Computed properties of In2BiS4 (Imma)

The starting structure is a calculated one from the Alexandria database (agm005880334).

We optimised the atoms and lattice with plane-wave r2SCAN in VASP, keeping the symmetry. We then ran the hybrid HSE06 (VASP) on the result. For comparison we relaxed it with PBEsol (GPAW).

Computing times, on virtual CPUs of a shared Intel Xeon server
Method | k-points | One run
r2SCAN (VASP) | 6×6×6 | not given
r2SCAN (GPAW) | 6×6×6 | 9.7 min on 8 CPUs
PBEsol (GPAW) | 6×6×6 | 3.6 min on 8 CPUs
MS-PBEl (VASP) | 6×6×6 | not given
HSE06 (VASP) | 6×6×6 | not given
One run is the wall time to compute the 14-atom cell from scratch, at fixed geometry with those k-points, plus any analysis of its bands, orbitals and charges, which differs between methods. HSE06 (VASP) takes its exact exchange from every second k-point along each axis.

A machine-learned potential finds that this structure, once disturbed, distorts and gains at least 8 meV per atom. The formation energy's elemental references include the S8 molecule. HSE06 tends to make a metal's bands too wide and its moments too large, so a GGA is often nearer to measurement. The density of states is a broadened average over interpolated bands, and can be 20% or more from the value at the Fermi level itself. The k-mesh alone can make changes of about 3% in the density of states, so its trend here is hardly resolved. A review of the runs doubts the density of states, as the average over energy may be far from the value at the Fermi level itself, and can even change the other way.

The crystal is orthorhombic (Imma). Its primitive cell in fractional coordinates:
a, b, c = 8.013, 8.013, 8.013 Å; α, β, γ = 120.65°, 119.24°, 90.1°
S 0.7735 0.2495 0.524
S 0.2265 0.7505 0.476
S 0.2255 0.2495 0.976
S 0.7745 0.7505 0.024
S 0.761 0.259 0.9981
S 0.239 0.741 0.0019
S 0.761 0.7629 0.5019
S 0.239 0.2371 0.4981
In 0 0.5 0
In 0 0 0.5
In 0.3822 0.6322 0.75
In 0.6178 0.3678 0.25
Bi 0.5 0 0.5
Bi 0 0 0

Method | Formation energy (eV/atom) | Volume per atom (Å³) | Density of states within 0.4 eV of E_F (states/eV per atom)
r2SCAN | −0.541 | 26.00 | 0.26
HSE06 | n/a | n/a | 0.22
PBEsol | −0.450 | 25.41 | 0.26

It has no band gap in r2SCAN, and the states at the Fermi level are mainly In s and S p. It has none in HSE06 either.

At 0 K, the machine-learned potential PET-MAD-S 1.6 finds no imaginary vibration at the zone centre.